Relaxed structures: ScTe

In ScTe, one Sc atom in 24 was replaced by Cd, Sn or Pb. All runs used one cell of 48 atoms, in which the atoms and the lattice relaxed.

ScTe (P63/mmc), relaxed in r2SCAN+rVV10:
{"group": "P6_3/mmc", "cell": {"a": 4.126, "c": 6.877}, "sites": [["Sc", "2a", 0, 0, 0], ["Te", "2c", "1/3", "2/3", 0.25]]}

ScTe (P63/mmc), relaxed in HISS:
{"group": "P6_3/mmc", "cell": {"a": 4.177, "c": 6.735}, "sites": [["Sc", "2a", 0, 0, 0], ["Te", "2c", "1/3", "2/3", 0.25]]}

Cd substituting for Sc in ScTe (P63/mmc), 1 in 24, relaxed in r2SCAN:
{"group": "R-3", "cell": {"a": 14.555, "c": 20.38}, "sites": [["Cd", "3a", 0, 0, 0], ["Sc", "3b", 0, 0, 0.5], ["Sc", "6c", 0, 0, 0.1581], ["Sc", "6c", 0, 0, 0.3321], ["Sc", "9d", 0, 0.5, 0.5], ["Sc", "9e", 0, 0.5, 0], ["Sc", "18f", 0.0015, 0.4995, 0.1675], ["Sc", "18f", 0.0078, 0.5036, 0.3342], ["Te", "18f", 0, 0.332, 0.4164], ["Te", "18f", 0.0002, 0.8249, 0.0822], ["Te", "18f", 0.002, 0.8359, 0.4166], ["Te", "18f", 0.0021, 0.1654, 0.2475]]}

Cd substituting for Sc in ScTe (P63/mmc), 1 in 24, relaxed in PBEsol:
{"group": "R-3", "cell": {"a": 14.16, "c": 20.556}, "sites": [["Cd", "3a", 0, 0, 0], ["Sc", "3b", 0, 0, 0.5], ["Sc", "6c", 0, 0, 0.158], ["Sc", "6c", 0, 0, 0.333], ["Sc", "9d", 0, 0.5, 0.5], ["Sc", "9e", 0, 0.5, 0], ["Sc", "18f", 0.0002, 0.4988, 0.168], ["Sc", "18f", 0.0109, 0.5053, 0.3339], ["Te", "18f", 0.0003, 0.1754, 0.9194], ["Te", "18f", 0.0004, 0.3326, 0.4165], ["Te", "18f", 0.0026, 0.1648, 0.2472], ["Te", "18f", 0.003, 0.8362, 0.4173]]}

Cd substituting for Sc in ScTe (P63/mmc), 1 in 24, relaxed in r2SCAN+rVV10:
{"group": "R-3", "cell": {"a": 14.448, "c": 20.391}, "sites": [["Cd", "3a", 0, 0, 0], ["Sc", "3b", 0, 0, 0.5], ["Sc", "6c", 0, 0, 0.1584], ["Sc", "6c", 0, 0, 0.3323], ["Sc", "9d", 0, 0.5, 0.5], ["Sc", "9e", 0, 0.5, 0], ["Sc", "18f", 0.0012, 0.4993, 0.1676], ["Sc", "18f", 0.0082, 0.5038, 0.3341], ["Te", "18f", 0.0001, 0.3322, 0.4165], ["Te", "18f", 0.0001, 0.8252, 0.0818], ["Te", "18f", 0.0021, 0.8359, 0.4167], ["Te", "18f", 0.0022, 0.1653, 0.2475]]}

Cd substituting for Sc in ScTe (P63/mmc), 1 in 24, relaxed in HSE06:
{"group": "R-3", "cell": {"a": 14.525, "c": 20.227}, "sites": [["Cd", "3a", 0, 0, 0], ["Sc", "3b", 0, 0, 0.5], ["Sc", "6c", 0, 0, 0.1572], ["Sc", "6c", 0, 0, 0.3317], ["Sc", "9d", 0, 0.5, 0.5], ["Sc", "9e", 0, 0.5, 0], ["Sc", "18f", 0.0025, 0.4999, 0.1675], ["Sc", "18f", 0.0081, 0.5038, 0.3345], ["Te", "18f", 0.0001, 0.6683, 0.5836], ["Te", "18f", 0.0005, 0.8242, 0.0824], ["Te", "18f", 0.002, 0.8362, 0.4164], ["Te", "18f", 0.0024, 0.1654, 0.247]]}

Sn substituting for Sc in ScTe (P63/mmc), 1 in 24, relaxed in r2SCAN:
{"group": "R-3", "cell": {"a": 14.465, "c": 20.697}, "sites": [["Sc", "3b", 0, 0, 0.5], ["Sc", "6c", 0, 0, 0.1663], ["Sc", "6c", 0, 0, 0.3316], ["Sc", "9d", 0, 0.5, 0.5], ["Sc", "9e", 0, 0.5, 0], ["Sc", "18f", 0.0041, 0.5022, 0.1662], ["Sc", "18f", 0.0043, 0.5023, 0.3341], ["Sn", "3a", 0, 0, 0], ["Te", "18f", 0.0001, 0.835, 0.4159], ["Te", "18f", 0.0004, 0.6676, 0.5839], ["Te", "18f", 0.0014, 0.8266, 0.0863], ["Te", "18f", 0.0014, 0.1673, 0.249]]}

Sn substituting for Sc in ScTe (P63/mmc), 1 in 24, relaxed in PBEsol:
{"group": "R-3", "cell": {"a": 14.041, "c": 20.976}, "sites": [["Sc", "3b", 0, 0, 0.5], ["Sc", "6c", 0, 0, 0.1668], ["Sc", "6c", 0, 0, 0.3322], ["Sc", "9d", 0, 0.5, 0.5], ["Sc", "9e", 0, 0.5, 0], ["Sc", "18f", 0.0038, 0.5022, 0.3339], ["Sc", "18f", 0.0041, 0.5025, 0.1661], ["Sn", "3a", 0, 0, 0], ["Te", "18f", 0.0002, 0.1654, 0.5841], ["Te", "18f", 0.0003, 0.6674, 0.5839], ["Te", "18f", 0.0013, 0.1674, 0.2493], ["Te", "18f", 0.0016, 0.8271, 0.0868]]}

Sn substituting for Sc in ScTe (P63/mmc), 1 in 24, relaxed in r2SCAN+rVV10:
{"group": "R-3", "cell": {"a": 14.346, "c": 20.744}, "sites": [["Sc", "3b", 0, 0, 0.5], ["Sc", "6c", 0, 0, 0.1665], ["Sc", "6c", 0, 0, 0.3318], ["Sc", "9d", 0, 0.5, 0.5], ["Sc", "9e", 0, 0.5, 0], ["Sc", "18f", 0.0039, 0.5022, 0.334], ["Sc", "18f", 0.004, 0.5022, 0.1662], ["Sn", "3a", 0, 0, 0], ["Te", "18f", 0, 0.1652, 0.5841], ["Te", "18f", 0.0004, 0.6675, 0.5838], ["Te", "18f", 0.0013, 0.1674, 0.2491], ["Te", "18f", 0.0014, 0.827, 0.0864]]}

Sn substituting for Sc in ScTe (P63/mmc), 1 in 24, relaxed in HSE06:
{"group": "R-3", "cell": {"a": 14.399, "c": 20.606}, "sites": [["Sc", "3b", 0, 0, 0.5], ["Sc", "6c", 0, 0, 0.1671], ["Sc", "6c", 0, 0, 0.3313], ["Sc", "9d", 0, 0.5, 0.5], ["Sc", "9e", 0, 0.5, 0], ["Sc", "18f", 0.0034, 0.502, 0.3342], ["Sc", "18f", 0.0047, 0.5026, 0.1661], ["Sn", "3a", 0, 0, 0], ["Te", "18f", 0.0002, 0.1651, 0.5844], ["Te", "18f", 0.0004, 0.6677, 0.5839], ["Te", "18f", 0.0013, 0.1677, 0.2491], ["Te", "18f", 0.0017, 0.8271, 0.0868]]}

Pb substituting for Sc in ScTe (P63/mmc), 1 in 24, relaxed in r2SCAN:
{"group": "R-3", "cell": {"a": 14.47, "c": 20.748}, "sites": [["Pb", "3a", 0, 0, 0], ["Sc", "3b", 0, 0, 0.5], ["Sc", "6c", 0, 0, 0.1675], ["Sc", "6c", 0, 0, 0.3311], ["Sc", "9d", 0, 0.5, 0.5], ["Sc", "9e", 0, 0.5, 0], ["Sc", "18f", 0.0038, 0.5022, 0.3342], ["Sc", "18f", 0.0055, 0.5032, 0.1658], ["Te", "18f", 0.0003, 0.1649, 0.5845], ["Te", "18f", 0.0005, 0.6661, 0.2506], ["Te", "18f", 0.0015, 0.1678, 0.2491], ["Te", "18f", 0.002, 0.8256, 0.0876]]}

Pb substituting for Sc in ScTe (P63/mmc), 1 in 24, relaxed in PBEsol:
{"group": "R-3", "cell": {"a": 14.051, "c": 21.015}, "sites": [["Pb", "3a", 0, 0, 0], ["Sc", "3b", 0, 0, 0.5], ["Sc", "6c", 0, 0, 0.167], ["Sc", "6c", 0, 0, 0.3313], ["Sc", "9d", 0, 0.5, 0.5], ["Sc", "9e", 0, 0.5, 0], ["Sc", "18f", 0.0034, 0.5023, 0.3343], ["Sc", "18f", 0.0064, 0.504, 0.1657], ["Te", "18f", 0.0004, 0.6661, 0.2506], ["Te", "18f", 0.0008, 0.165, 0.5848], ["Te", "18f", 0.0016, 0.168, 0.249], ["Te", "18f", 0.0026, 0.8257, 0.0881]]}

Pb substituting for Sc in ScTe (P63/mmc), 1 in 24, relaxed in r2SCAN+rVV10:
{"group": "R-3", "cell": {"a": 14.353, "c": 20.79}, "sites": [["Pb", "3a", 0, 0, 0], ["Sc", "3b", 0, 0, 0.5], ["Sc", "6c", 0, 0, 0.1674], ["Sc", "6c", 0, 0, 0.3312], ["Sc", "9d", 0, 0.5, 0.5], ["Sc", "9e", 0, 0.5, 0], ["Sc", "18f", 0.0036, 0.5022, 0.3342], ["Sc", "18f", 0.0056, 0.5033, 0.1658], ["Te", "18f", 0.0004, 0.165, 0.5846], ["Te", "18f", 0.0004, 0.6661, 0.2506], ["Te", "18f", 0.0015, 0.1679, 0.2491], ["Te", "18f", 0.0021, 0.8258, 0.0876]]}

Pb substituting for Sc in ScTe (P63/mmc), 1 in 24, relaxed in HSE06:
{"group": "R-3", "cell": {"a": 14.409, "c": 20.644}, "sites": [["Pb", "3a", 0, 0, 0], ["Sc", "3b", 0, 0, 0.5], ["Sc", "6c", 0, 0, 0.1679], ["Sc", "6c", 0, 0, 0.3307], ["Sc", "9d", 0, 0.5, 0.5], ["Sc", "9e", 0, 0.5, 0], ["Sc", "18f", 0.0032, 0.5021, 0.3344], ["Sc", "18f", 0.0063, 0.5037, 0.1658], ["Te", "18f", 0.0005, 0.1649, 0.5849], ["Te", "18f", 0.0006, 0.6679, 0.584], ["Te", "18f", 0.0015, 0.1681, 0.249], ["Te", "18f", 0.0024, 0.8259, 0.088]]}

Pb substituting for Sc in ScTe (P63/mmc), 1 in 24, relaxed in HISS:
{"group": "R-3", "cell": {"a": 14.61, "c": 20.215}, "sites": [["Pb", "3a", 0, 0, 0], ["Sc", "3b", 0, 0, 0.5], ["Sc", "6c", 0, 0, 0.1678], ["Sc", "6c", 0, 0, 0.3301], ["Sc", "9d", 0, 0.5, 0.5], ["Sc", "9e", 0, 0.5, 0], ["Sc", "18f", 0.0033, 0.5019, 0.3342], ["Sc", "18f", 0.0059, 0.5035, 0.1663], ["Te", "18f", 0.0001, 0.1645, 0.5848], ["Te", "18f", 0.0003, 0.668, 0.5839], ["Te", "18f", 0.0015, 0.1682, 0.2488], ["Te", "18f", 0.002, 0.8253, 0.0875]]}
